Relaxed structures: In2SnF4

In In2SnF4, every Sn atom was replaced by Sr or Cd. Each began in the structure of In2SnF4, and the atoms and the lattice relaxed within its symmetry.

In2SnF4 (I4/mmm), relaxed in rVV10 (Quantum ESPRESSO):
{"group": "I4/mmm", "cell": {"a": 4.106, "c": 15.908}, "sites": [["F", "8g", 0, 0.5, 0.0928], ["In", "4e", 0, 0, 0.3198], ["Sn", "2a", 0, 0, 0]]}

In2SnF4 (I4/mmm), relaxed in LDA (our DFT code):
{"group": "I4/mmm", "cell": {"a": 3.958, "c": 15.346}, "sites": [["F", "8g", 0, 0.5, 0.0952], ["In", "4e", 0, 0, 0.3152], ["Sn", "2a", 0, 0, 0]]}

In2SnF4 (I4/mmm), relaxed in vdW-DF2 (VASP):
{"group": "I4/mmm", "cell": {"a": 4.229, "c": 17.015}, "sites": [["F", "8g", 0, 0.5, 0.0878], ["In", "4e", 0, 0, 0.3299], ["Sn", "2a", 0, 0, 0]]}

In2SnF4 (I4/mmm), relaxed in vdW-DF-cx (SIESTA):
{"group": "I4/mmm", "cell": {"a": 4.084, "c": 15.76}, "sites": [["F", "8g", 0, 0.5, 0.0938], ["In", "4e", 0, 0, 0.3171], ["Sn", "2a", 0, 0, 0]]}

In2SrF4 (I4/mmm), relaxed in LDA (our DFT code):
{"group": "I4/mmm", "cell": {"a": 3.96, "c": 15.189}, "sites": [["F", "8g", 0, 0.5, 0.0939], ["In", "4e", 0, 0, 0.316], ["Sr", "2a", 0, 0, 0]]}

In2SrF4 (I4/mmm), relaxed in vdW-DF2 (VASP):
{"group": "I4/mmm", "cell": {"a": 4.213, "c": 16.948}, "sites": [["F", "8g", 0, 0.5, 0.0864], ["In", "4e", 0, 0, 0.3305], ["Sr", "2a", 0, 0, 0]]}

In2SrF4 (I4/mmm), relaxed in r2SCAN+rVV10 (our DFT code):
{"group": "I4/mmm", "cell": {"a": 4.02, "c": 15.505}, "sites": [["F", "8g", 0, 0.5, 0.0936], ["In", "4e", 0, 0, 0.3172], ["Sr", "2a", 0, 0, 0]]}

In2SrF4 (I4/mmm), relaxed in vdW-DF-cx (SIESTA):
{"group": "I4/mmm", "cell": {"a": 4.09, "c": 15.691}, "sites": [["F", "8g", 0, 0.5, 0.0923], ["In", "4e", 0, 0, 0.3186], ["Sr", "2a", 0, 0, 0]]}

In2CdF4 (I4/mmm), relaxed in rVV10 (Quantum ESPRESSO):
{"group": "I4/mmm", "cell": {"a": 3.925, "c": 15.784}, "sites": [["Cd", "2a", 0, 0, 0], ["F", "8g", 0, 0.5, 0.0859], ["In", "4e", 0, 0, 0.3236]]}

In2CdF4 (I4/mmm), relaxed in LDA (our DFT code):
{"group": "I4/mmm", "cell": {"a": 3.791, "c": 15.105}, "sites": [["Cd", "2a", 0, 0, 0], ["F", "8g", 0, 0.5, 0.0879], ["In", "4e", 0, 0, 0.319]]}

In2CdF4 (I4/mmm), relaxed in vdW-DF2 (VASP):
{"group": "I4/mmm", "cell": {"a": 4.032, "c": 17.111}, "sites": [["Cd", "2a", 0, 0, 0], ["F", "8g", 0, 0.5, 0.0806], ["In", "4e", 0, 0, 0.3347]]}

In2CdF4 (I4/mmm), relaxed in vdW-DF-cx (SIESTA):
{"group": "I4/mmm", "cell": {"a": 3.904, "c": 15.585}, "sites": [["Cd", "2a", 0, 0, 0], ["F", "8g", 0, 0.5, 0.0868], ["In", "4e", 0, 0, 0.3208]]}
